Relaxed structures: HfNiZn11

One point defect at a time was put into HfNiZn11: Zn vacancy (next to 2 Ni and 8 Zn); Zn vacancy (next to 1 Hf, 1 Ni and 12 Zn). The perfect cell has 26 atoms. Its lattice was held, and the atoms relaxed.

HfNiZn11 (P-1), relaxed in r2SCAN+SOC:
{"group": "P-1", "cell": {"a": 4.96, "b": 6.546, "c": 6.577, "alpha": 81.79, "beta": 67.85, "gamma": 67.75}, "sites": [["Hf", "1a", 0, 0, 0], ["Ni", "1e", 0.5, 0.5, 0], ["Zn", "1b", 0, 0, 0.5], ["Zn", "1c", 0, 0.5, 0], ["Zn", "1f", 0.5, 0, 0.5], ["Zn", "2i", 0.0212, 0.645, 0.3416], ["Zn", "2i", 0.2934, 0.2145, 0.2089], ["Zn", "2i", 0.3624, 0.6449, 0.6583], ["Zn", "2i", 0.4979, 0.7857, 0.2086]]}

A neutral Zn vacancy (next to 2 Ni and 8 Zn) in HfNiZn11 (P-1), 26-atom cell, relaxed in r2SCAN:
25
Lattice="-2.4973 -0.0001 -6.052 -2.4801 6.093 0.0079 7.4234 0.0001 -6.0834" pbc="T T T"
Zn 4.953 1.974 -9.95
Zn 2.475 4.172 -9.95
Ni 3.663 0.027 -9.075
Zn 2.563 2.121 -8.237
Zn 0.1 4.011 -8.215
Zn 5.02 1.215 -7.438
Zn -0.065 1.296 -7.368
Zn 2.527 4.85 -7.424
Zn -2.54 4.834 -7.342
Hf 2.463 0 -6.068
Zn 1.223 3.047 -6.064
Zn 3.711 3.011 -6.066
Zn -1.265 3.082 -6.062
Zn 4.986 1.26 -4.785
Zn 2.511 4.797 -4.759
Zn -0.081 1.243 -4.703
Zn -2.574 4.878 -4.69
Zn 2.346 2.082 -3.912
Zn -0.118 3.972 -3.891
Ni -1.217 6.066 -3.053
Zn 3.712 0 -3.042
Zn -0.029 1.921 -2.177
Zn -2.507 4.119 -2.177
Hf 0 0 0
Zn -1.24 3.047 0.004

A neutral Zn vacancy (next to 2 Ni and 8 Zn) in HfNiZn11 (P-1), 26-atom cell, relaxed in PBEsol:
25
Lattice="-2.4891 -0.0001 -6.0237 -2.4712 6.0674 0.0076 7.3966 0.0003 -6.054" pbc="T T T"
Zn 4.935 1.965 -9.907
Zn 2.462 4.148 -9.908
Ni 3.65 0.024 -9.034
Zn 2.548 2.107 -8.197
Zn 0.09 3.996 -8.173
Zn 5.006 1.21 -7.406
Zn 2.52 4.829 -7.393
Zn -0.067 1.288 -7.327
Zn -2.532 4.814 -7.303
Hf 2.454 0 -6.039
Zn 1.218 3.034 -6.035
Zn 3.697 2.996 -6.042
Zn -1.26 3.072 -6.029
Zn 4.968 1.253 -4.767
Zn -0.083 1.238 -4.677
Zn 2.503 4.779 -4.743
Zn -2.57 4.857 -4.664
Zn 2.346 2.072 -3.897
Zn -0.112 3.96 -3.873
Zn 3.698 0 -3.027
Ni -1.214 6.044 -3.036
Zn -0.026 1.92 -2.162
Zn -2.498 4.103 -2.163
Hf 0 0 0
Zn -1.236 3.034 0.004

A neutral Zn vacancy (next to 2 Ni and 8 Zn) in HfNiZn11 (P-1), 26-atom cell, relaxed in r2SCAN+SOC:
25
Lattice="-2.4973 0 -6.0507 -2.4799 6.0921 0.0078 7.4225 0 -6.0818" pbc="T T T"
Zn 4.953 1.974 -9.948
Zn 2.474 4.171 -9.948
Ni 3.662 0.027 -9.072
Zn 2.563 2.121 -8.235
Zn 0.099 4.01 -8.213
Zn 5.019 1.215 -7.436
Zn -0.065 1.296 -7.367
Zn 2.526 4.849 -7.422
Zn -2.54 4.833 -7.341
Hf 2.463 0 -6.066
Zn 1.223 3.046 -6.062
Zn 3.71 3.01 -6.064
Zn -1.265 3.082 -6.061
Zn 4.986 1.259 -4.784
Zn 2.511 4.796 -4.758
Zn -0.081 1.243 -4.702
Zn -2.574 4.878 -4.689
Zn 2.346 2.082 -3.912
Zn -0.118 3.971 -3.89
Ni -1.217 6.065 -3.053
Zn 3.711 0 -3.041
Zn -0.029 1.921 -2.176
Zn -2.508 4.118 -2.176
Hf 0 0 0
Zn -1.24 3.046 0.004

A neutral Zn vacancy (next to 1 Hf, 1 Ni and 12 Zn) in HfNiZn11 (P-1), 26-atom cell, relaxed in r2SCAN:
25
Lattice="-2.4973 -0.0001 -6.052 -2.4801 6.093 0.0079 7.4234 0.0001 -6.0834" pbc="T T T"
Zn 2.388 4.016 -9.969
Zn 6.076 0.109 -9.219
Ni 1.171 6.055 -9.01
Zn 2.569 2.087 -8.228
Zn 0.003 3.984 -8.203
Zn -0.05 1.275 -7.371
Zn -2.527 4.81 -7.363
Zn 2.474 4.795 -7.388
Zn 4.934 1.234 -7.334
Zn 3.718 3.013 -6.059
Zn 1.226 3.055 -6.082
Hf -0.007 6.09 -6.09
Hf -2.482 0.023 -6.032
Zn -3.709 3.017 -6.016
Zn -1.27 3.026 -6.02
Zn 0.026 1.298 -4.774
Zn 2.51 4.842 -4.781
Zn -2.484 4.858 -4.783
Zn 5.097 1.31 -4.693
Zn 2.388 2.064 -3.931
Zn -0.087 3.992 -3.927
Zn 3.692 0.001 -3.073
Ni -1.283 6.056 -3.022
Zn 0.055 2.07 -2.16
Zn -2.45 4.05 -2.127

A neutral Zn vacancy (next to 1 Hf, 1 Ni and 12 Zn) in HfNiZn11 (P-1), 26-atom cell, relaxed in PBEsol:
25
Lattice="-2.4891 -0.0001 -6.0237 -2.4712 6.0674 0.0076 7.3966 0.0003 -6.054" pbc="T T T"
Zn 2.384 4.002 -9.923
Zn 6.037 0.129 -9.196
Ni 1.157 6.021 -8.95
Zn 2.559 2.078 -8.183
Zn -0.007 3.966 -8.16
Zn 2.48 4.774 -7.352
Zn 4.919 1.228 -7.294
Zn -0.046 1.276 -7.342
Zn -2.511 4.795 -7.323
Zn 1.214 3.057 -6.052
Hf -0.005 6.061 -6.064
Hf -2.464 0.019 -6.014
Zn -3.706 3.019 -5.996
Zn -1.277 2.996 -5.981
Zn 3.697 2.987 -6.02
Zn 0.041 1.28 -4.764
Zn -2.475 4.828 -4.753
Zn 2.51 4.827 -4.763
Zn 5.104 1.307 -4.665
Zn 2.378 2.056 -3.915
Zn -0.093 3.976 -3.907
Zn 3.673 0.002 -3.071
Ni -1.283 6.033 -3.001
Zn 0.047 2.06 -2.147
Zn -2.447 4.028 -2.122

A neutral Zn vacancy (next to 1 Hf, 1 Ni and 12 Zn) in HfNiZn11 (P-1), 26-atom cell, relaxed in r2SCAN+SOC:
25
Lattice="-2.4973 0 -6.0507 -2.4799 6.0921 0.0078 7.4225 0 -6.0818" pbc="T T T"
Zn 2.387 4.015 -9.967
Zn 6.076 0.108 -9.216
Ni 1.171 6.055 -9.008
Zn 2.569 2.086 -8.226
Zn 0.003 3.984 -8.202
Zn -0.05 1.275 -7.369
Zn -2.527 4.809 -7.361
Zn 2.474 4.794 -7.386
Zn 4.934 1.234 -7.332
Zn 3.717 3.012 -6.058
Zn 1.226 3.055 -6.081
Hf -0.008 6.089 -6.089
Hf -2.482 0.023 -6.03
Zn -3.71 3.017 -6.015
Zn -1.271 3.026 -6.018
Zn 0.025 1.298 -4.773
Zn 2.509 4.841 -4.78
Zn -2.484 4.857 -4.782
Zn 5.096 1.31 -4.692
Zn 2.388 2.064 -3.931
Zn -0.087 3.992 -3.926
Zn 3.692 0.001 -3.073
Ni -1.283 6.055 -3.021
Zn 0.055 2.07 -2.16
Zn -2.45 4.049 -2.127
